Relaxed structures: YSO

One point defect at a time was put into YSO: O vacancy; S vacancy; O interstitial. The perfect cell has 36 atoms. Its lattice was held, and the atoms relaxed.

A neutral O vacancy in YSO (Cmce), 36-atom cell, relaxed in HSE06:
35
Lattice="0 5.646 -5.6434 6.2093 -2.823 -5.6434 -6.2093 -2.823 -5.6434" pbc="T T T"
S -0.006 -0.734 -14.843
S -0.004 0.73 -13.369
O -3.103 1.449 -12.706
O 3.112 1.459 -12.725
S -0.003 -2.09 -12.024
Y -2.048 0.007 -11.286
Y 2.042 -0.005 -11.295
Y -4.182 2.808 -11.309
S 0.053 -3.56 -10.551
S 0 2.089 -10.551
O 3.104 -1.494 -9.875
O -3.103 -1.449 -9.866
O -3.108 1.386 -9.877
O 3.105 1.358 -9.885
S 0.007 -0.739 -9.211
Y -2.043 -2.823 -8.458
Y -4.166 0.006 -8.458
Y 4.166 -0.007 -8.465
Y 2.046 2.819 -8.471
Y 2.004 -2.787 -8.434
Y -2.031 2.812 -8.449
S -0.004 0.734 -7.74
O -3.114 1.457 -7.055
O 3.102 1.454 -7.054
O -3.109 -1.366 -7.027
O 3.111 -1.36 -7.044
S 0.004 -2.086 -6.378
S 0.004 3.55 -6.379
Y -2.006 0.033 -5.669
Y 4.17 -2.825 -5.65
Y 2.048 0.003 -5.636
S -0.002 2.081 -4.903
O 3.109 -1.452 -4.233
S -0.051 -0.738 -3.552
S 0.001 0.731 -2.081

A neutral O vacancy in YSO (Cmce), 36-atom cell, relaxed in PBEsol (doubtful: it relaxed to a cell whose proportions differ from the given one's by over 8%):
35
Lattice="0 5.6056 -5.5984 6.162 -2.8029 -5.5985 -6.162 -2.8029 -5.5985" pbc="T T T"
S -0.005 -0.74 -14.739
S -0.003 0.737 -13.243
O -3.078 1.433 -12.611
O 3.091 1.447 -12.639
S -0.009 -2.062 -11.945
Y -2.022 0.008 -11.195
Y 2.013 -0.008 -11.205
Y -4.174 2.776 -11.236
S 0.081 -3.551 -10.457
S -0.003 2.056 -10.453
O 3.082 -1.499 -9.795
O -3.079 -1.433 -9.783
O 3.082 1.348 -9.81
O -3.086 1.39 -9.798
S 0.018 -0.757 -9.16
Y -2.012 -2.802 -8.391
Y 1.961 -2.749 -8.354
Y -4.147 0.007 -8.388
Y 4.148 -0.009 -8.398
Y -1.992 2.785 -8.371
Y 2.018 2.798 -8.407
S -0.029 0.749 -7.667
O -3.084 -1.361 -6.957
O 3.088 -1.35 -6.985
O -3.095 1.444 -6.997
O 3.073 1.44 -6.999
S 0.007 -2.058 -6.343
S 0.01 3.546 -6.337
Y 4.153 -2.805 -5.607
Y -1.962 0.047 -5.634
Y 2.018 0.006 -5.588
S -0.006 2.05 -4.841
O 3.088 -1.437 -4.2
S -0.077 -0.75 -3.541
S 0.011 0.739 -2.044

A neutral O vacancy in YSO (Cmce), 36-atom cell, relaxed in r2SCAN:
35
Lattice="0 5.6677 -5.6615 6.2072 -2.8339 -5.6615 -6.2072 -2.8339 -5.6615" pbc="T T T"
S -0.007 -0.739 -14.891
S -0.005 0.732 -13.408
O 3.111 1.467 -12.769
O -3.102 1.456 -12.749
S -0.005 -2.1 -12.063
Y -2.044 0.007 -11.322
Y 2.036 -0.006 -11.33
Y -4.187 2.816 -11.35
S 0.064 -3.578 -10.582
S 0 2.095 -10.584
O -3.102 -1.456 -9.896
O 3.104 -1.505 -9.906
O -3.107 1.392 -9.908
O 3.104 1.36 -9.918
S 0.01 -0.744 -9.245
Y -2.037 -2.833 -8.485
Y 1.995 -2.792 -8.458
Y -4.169 0.006 -8.485
Y 4.169 -0.008 -8.492
Y -2.024 2.822 -8.472
Y 2.041 2.83 -8.499
S -0.012 0.739 -7.765
O 3.112 -1.362 -7.066
O -3.115 1.465 -7.077
O 3.098 1.462 -7.077
O -3.107 -1.37 -7.046
S 0.008 -2.094 -6.402
S 0.007 3.567 -6.399
Y 4.173 -2.836 -5.668
Y -1.997 0.039 -5.69
Y 2.043 0.004 -5.654
S -0.003 2.087 -4.915
O 3.108 -1.459 -4.247
S -0.062 -0.745 -3.567
S 0.004 0.734 -2.086

A neutral O vacancy in YSO (Cmce), 36-atom cell, relaxed in r2SCAN+rVV10:
35
Lattice="0 5.6523 -5.6441 6.176 -2.8262 -5.6441 -6.176 -2.8262 -5.6441" pbc="T T T"
S -0.008 -0.741 -14.844
S -0.005 0.729 -13.362
O -3.085 1.452 -12.71
O 3.095 1.463 -12.731
S -0.006 -2.097 -12.025
Y -2.03 0.007 -11.287
Y 2.022 -0.005 -11.295
Y -4.169 2.809 -11.315
S 0 2.087 -10.551
S 0.064 -3.573 -10.546
O -3.086 -1.452 -9.866
O 3.088 -1.502 -9.876
O -3.092 1.389 -9.878
O 3.089 1.357 -9.888
S 0.01 -0.743 -9.22
Y -2.022 -2.826 -8.46
Y -4.151 0.005 -8.459
Y 4.152 -0.007 -8.467
Y 2.027 2.823 -8.473
Y 1.982 -2.784 -8.432
Y -2.011 2.816 -8.447
S -0.012 0.74 -7.739
O -3.1 1.461 -7.056
O 3.083 1.458 -7.056
O -3.091 -1.366 -7.024
O 3.096 -1.359 -7.044
S 0.008 -2.086 -6.384
S 0.007 3.563 -6.383
Y 4.156 -2.828 -5.651
Y -1.983 0.039 -5.673
Y 2.028 0.004 -5.637
S -0.003 2.083 -4.899
O 3.093 -1.454 -4.234
S -0.061 -0.742 -3.56
S 0.005 0.736 -2.081

A neutral S vacancy in YSO (Cmce), 36-atom cell, relaxed in HSE06:
35
Lattice="0 5.646 -5.6434 6.2093 -2.823 -5.6434 -6.2093 -2.823 -5.6434" pbc="T T T"
S 0 -0.749 -14.906
S 0 0.778 -13.459
O -3.14 1.477 -12.77
O 3.14 1.477 -12.77
S 0 -1.944 -11.986
Y -2.085 0.07 -11.37
Y 2.085 0.07 -11.37
S 0 -3.388 -10.495
O -3.183 1.414 -9.98
O 3.183 1.414 -9.98
O -3.036 -1.404 -9.926
O 3.036 -1.404 -9.926
S 0 1.308 -9.853
Y -2.048 2.834 -8.601
Y 2.048 2.834 -8.601
Y -2.035 -2.788 -8.468
Y 2.035 -2.788 -8.468
Y -4.152 0.024 -8.531
Y 4.152 0.024 -8.531
S 0 -0.693 -7.784
O -3.03 1.451 -7.152
O 3.03 1.451 -7.152
O -3.163 -1.362 -7.088
O 3.163 -1.362 -7.088
S 0 3.46 -6.581
S 0 -2.242 -6.255
Y -4.219 -2.795 -5.714
Y 4.219 -2.795 -5.714
Y -2.074 -0.015 -5.693
Y 2.074 -0.015 -5.693
S 0 2.004 -5.105
O -3.145 -1.421 -4.288
O 3.145 -1.421 -4.288
S 0 -0.683 -3.654
S 0 0.786 -2.146

A neutral S vacancy in YSO (Cmce), 36-atom cell, relaxed in PBEsol (doubtful: it relaxed to a cell whose proportions differ from the given one's by over 8%):
35
Lattice="0 5.6056 -5.5984 6.162 -2.8029 -5.5985 -6.162 -2.8029 -5.5985" pbc="T T T"
S 0 -0.711 -14.766
S 0 0.859 -13.299
O -3.133 1.47 -12.688
O 3.133 1.47 -12.688
S 0 -1.953 -11.969
Y -2.066 0.079 -11.304
Y 2.066 0.079 -11.304
S 0 -3.377 -10.432
O -3.004 -1.38 -9.859
O 3.004 -1.38 -9.859
O -3.151 1.421 -9.92
O 3.151 1.421 -9.92
S 0 1.114 -9.603
Y -2.022 2.829 -8.552
Y 2.022 2.829 -8.552
Y -4.137 0.037 -8.479
Y 4.137 0.037 -8.479
Y -2.012 -2.756 -8.402
Y 2.012 -2.756 -8.402
S 0 -0.745 -7.651
O -2.999 1.452 -7.106
O 2.999 1.452 -7.106
O -3.145 -1.343 -7.039
O 3.145 -1.343 -7.039
S 0 3.489 -6.526
S 0 -2.395 -6.039
Y -4.214 -2.762 -5.68
Y 4.214 -2.762 -5.68
Y -2.056 -0.007 -5.651
Y 2.056 -0.007 -5.651
S 0 2.034 -5.021
O -3.137 -1.393 -4.259
O 3.137 -1.393 -4.259
S 0 -0.74 -3.708
S 0 0.773 -2.178

A neutral S vacancy in YSO (Cmce), 36-atom cell, relaxed in r2SCAN:
35
Lattice="0 5.6677 -5.6615 6.2072 -2.8339 -5.6615 -6.2072 -2.8339 -5.6615" pbc="T T T"
S 0 -0.746 -14.95
S 0 0.795 -13.493
O -3.143 1.485 -12.815
O 3.143 1.485 -12.815
S 0 -1.954 -12.03
Y -2.086 0.07 -11.411
Y 2.086 0.07 -11.411
S 0 -3.4 -10.53
O -3.033 -1.409 -9.959
O 3.033 -1.409 -9.959
O -3.183 1.42 -10.016
O 3.183 1.42 -10.016
S 0 1.286 -9.86
Y -4.156 0.026 -8.561
Y 4.156 0.026 -8.561
Y -2.046 2.847 -8.631
Y 2.046 2.847 -8.631
Y -2.032 -2.796 -8.494
Y 2.032 -2.796 -8.494
S 0 -0.695 -7.805
O -3.026 1.458 -7.177
O 3.026 1.458 -7.177
O -3.165 -1.364 -7.111
O 3.165 -1.364 -7.111
S 0 3.475 -6.602
S 0 -2.272 -6.252
Y -4.225 -2.804 -5.733
Y 4.225 -2.804 -5.733
Y -2.071 -0.015 -5.712
Y 2.071 -0.015 -5.712
S 0 2.016 -5.115
O -3.149 -1.425 -4.302
O 3.149 -1.425 -4.302
S 0 -0.697 -3.678
S 0 0.785 -2.158

A neutral S vacancy in YSO (Cmce), 36-atom cell, relaxed in r2SCAN+rVV10:
35
Lattice="0 5.6523 -5.6441 6.176 -2.8262 -5.6441 -6.176 -2.8262 -5.6441" pbc="T T T"
S 0 -0.738 -14.901
S 0 0.805 -13.444
O -3.131 1.482 -12.779
O 3.131 1.482 -12.779
S 0 -1.953 -12.008
Y -2.074 0.071 -11.381
Y 2.074 0.071 -11.381
S 0 -3.395 -10.505
O -3.167 1.419 -9.989
O 3.167 1.419 -9.989
O -3.015 -1.403 -9.93
O 3.015 -1.403 -9.93
S 0 1.25 -9.802
Y -2.032 2.842 -8.609
Y 2.032 2.842 -8.609
Y -2.018 -2.786 -8.468
Y 2.018 -2.786 -8.468
Y -4.14 0.028 -8.537
Y 4.14 0.028 -8.537
S 0 -0.7 -7.77
O -3.008 1.456 -7.157
O 3.008 1.456 -7.157
O -3.151 -1.359 -7.09
O 3.151 -1.359 -7.09
S 0 3.475 -6.579
S 0 -2.29 -6.207
Y -4.211 -2.794 -5.718
Y 4.211 -2.794 -5.718
Y -2.058 -0.014 -5.694
Y 2.058 -0.014 -5.694
S 0 2.02 -5.089
O -3.137 -1.418 -4.289
O 3.137 -1.418 -4.289
S 0 -0.704 -3.677
S 0 0.781 -2.159

A neutral O interstitial in YSO (Cmce), 36-atom cell, relaxed in HSE06:
37
Lattice="0 5.646 -5.6434 6.2093 -2.823 -5.6434 -6.2093 -2.823 -5.6434" pbc="T T T"
S -0.055 -0.724 -14.769
S -0.055 0.808 -13.373
O -3.198 1.426 -12.733
O 3.088 1.426 -12.733
S -0.055 -2.133 -12.097
Y -2.107 -0.017 -11.324
Y 1.997 -0.017 -11.324
S -0.055 -3.635 -10.657
S -0.055 1.985 -10.489
O -3.158 -1.457 -9.919
O 3.048 -1.457 -9.919
O -3.157 1.356 -9.921
O 3.047 1.356 -9.921
S -0.055 -0.931 -9.21
Y -2.116 -2.846 -8.504
Y 2.006 -2.846 -8.504
Y -4.214 -0.01 -8.495
Y 4.104 -0.01 -8.495
Y -2.086 2.794 -8.53
Y 1.976 2.794 -8.53
S -0.055 0.53 -7.743
O -0.055 3.208 -7.48
O -3.145 -1.379 -7.101
O 3.035 -1.379 -7.101
O -3.157 1.449 -7.103
O 3.047 1.449 -7.103
S -0.055 -2.169 -6.295
S -0.055 3.838 -6.043
Y -4.168 -2.798 -5.676
Y 4.058 -2.798 -5.676
Y -2.102 0.004 -5.695
Y 1.993 0.004 -5.695
S -0.055 2.145 -4.885
O -3.142 -1.448 -4.262
O 3.032 -1.448 -4.262
S -0.055 -0.553 -3.844
S -0.055 0.657 -2.155

A neutral O interstitial in YSO (Cmce), 36-atom cell, relaxed in PBEsol (doubtful: it relaxed to a cell whose proportions differ from the given one's by over 8%):
37
Lattice="0 5.6056 -5.5984 6.162 -2.8029 -5.5985 -6.162 -2.8029 -5.5985" pbc="T T T"
S -0.055 -0.703 -14.671
S -0.055 0.837 -13.245
O -3.167 1.415 -12.633
O 3.058 1.415 -12.633
S -0.055 -2.095 -12.035
Y -2.075 -0.014 -11.235
Y 1.965 -0.014 -11.235
S -0.055 -3.613 -10.58
S -0.055 1.974 -10.397
O -3.131 -1.441 -9.841
O 3.022 -1.441 -9.841
O -3.134 1.347 -9.842
O 3.025 1.347 -9.842
S -0.055 -0.939 -9.183
Y -2.069 2.776 -8.462
Y 1.96 2.776 -8.462
Y -2.09 -2.822 -8.438
Y 1.981 -2.822 -8.438
Y -4.194 -0.012 -8.432
Y 4.085 -0.012 -8.432
S -0.055 0.534 -7.7
O -0.055 3.151 -7.413
O -3.121 -1.369 -7.049
O 3.012 -1.369 -7.049
O -3.14 1.437 -7.048
O 3.031 1.437 -7.048
S -0.055 -2.104 -6.248
S -0.055 3.805 -5.962
Y -2.08 0.008 -5.652
Y 1.971 0.008 -5.652
Y -4.146 -2.779 -5.631
Y 4.037 -2.779 -5.631
S -0.055 2.056 -4.821
O -3.119 -1.429 -4.229
O 3.009 -1.429 -4.229
S -0.055 -0.57 -3.802
S -0.055 0.626 -2.075

A neutral O interstitial in YSO (Cmce), 36-atom cell, relaxed in r2SCAN:
37
Lattice="0 5.6677 -5.6615 6.2072 -2.8339 -5.6615 -6.2072 -2.8339 -5.6615" pbc="T T T"
S -0.055 -0.726 -14.82
S -0.055 0.808 -13.411
O -3.196 1.434 -12.774
O 3.086 1.434 -12.774
S -0.055 -2.138 -12.134
Y -2.101 -0.017 -11.36
Y 1.991 -0.017 -11.36
S -0.055 -3.647 -10.687
S -0.055 2.001 -10.525
O -3.156 -1.465 -9.95
O 3.046 -1.465 -9.95
O -3.157 1.357 -9.953
O 3.047 1.357 -9.953
S -0.055 -0.925 -9.247
Y -2.087 2.805 -8.558
Y 1.977 2.805 -8.558
Y -2.111 -2.857 -8.531
Y 2.001 -2.857 -8.531
Y -4.217 -0.012 -8.523
Y 4.107 -0.012 -8.523
S -0.055 0.541 -7.771
O -0.055 3.216 -7.507
O -3.144 -1.382 -7.125
O 3.034 -1.382 -7.125
O -3.159 1.457 -7.126
O 3.049 1.457 -7.126
S -0.055 -2.166 -6.318
S -0.055 3.847 -6.061
Y -4.171 -2.81 -5.695
Y 4.061 -2.81 -5.695
Y -2.1 0.005 -5.713
Y 1.99 0.005 -5.713
S -0.055 2.136 -4.903
O -3.143 -1.455 -4.276
O 3.033 -1.455 -4.276
S -0.055 -0.557 -3.847
S -0.055 0.656 -2.149

A neutral O interstitial in YSO (Cmce), 36-atom cell, relaxed in r2SCAN+rVV10:
37
Lattice="0 5.6523 -5.6441 6.176 -2.8262 -5.6441 -6.176 -2.8262 -5.6441" pbc="T T T"
S -0.055 -0.72 -14.778
S -0.055 0.808 -13.364
O -3.18 1.43 -12.736
O 3.071 1.43 -12.736
S -0.055 -2.13 -12.099
Y -2.086 -0.016 -11.325
Y 1.977 -0.016 -11.325
S -0.055 -3.637 -10.652
S -0.055 2 -10.497
O -3.14 -1.46 -9.92
O 3.031 -1.46 -9.92
O -3.143 1.354 -9.922
O 3.034 1.354 -9.922
S -0.055 -0.918 -9.231
Y -2.097 -2.848 -8.506
Y 1.987 -2.848 -8.506
Y -4.2 -0.013 -8.498
Y 4.091 -0.013 -8.498
Y -2.075 2.798 -8.533
Y 1.965 2.798 -8.533
S -0.055 0.547 -7.756
O -0.055 3.2 -7.478
O -3.128 -1.378 -7.104
O 3.018 -1.378 -7.104
O -3.144 1.453 -7.105
O 3.034 1.453 -7.105
S -0.055 -2.15 -6.307
S -0.055 3.829 -6.031
Y -4.154 -2.802 -5.678
Y 4.045 -2.802 -5.678
Y -2.086 0.007 -5.697
Y 1.977 0.007 -5.697
S -0.055 2.111 -4.882
O -3.127 -1.448 -4.264
O 3.018 -1.448 -4.264
S -0.055 -0.565 -3.825
S -0.055 0.646 -2.128
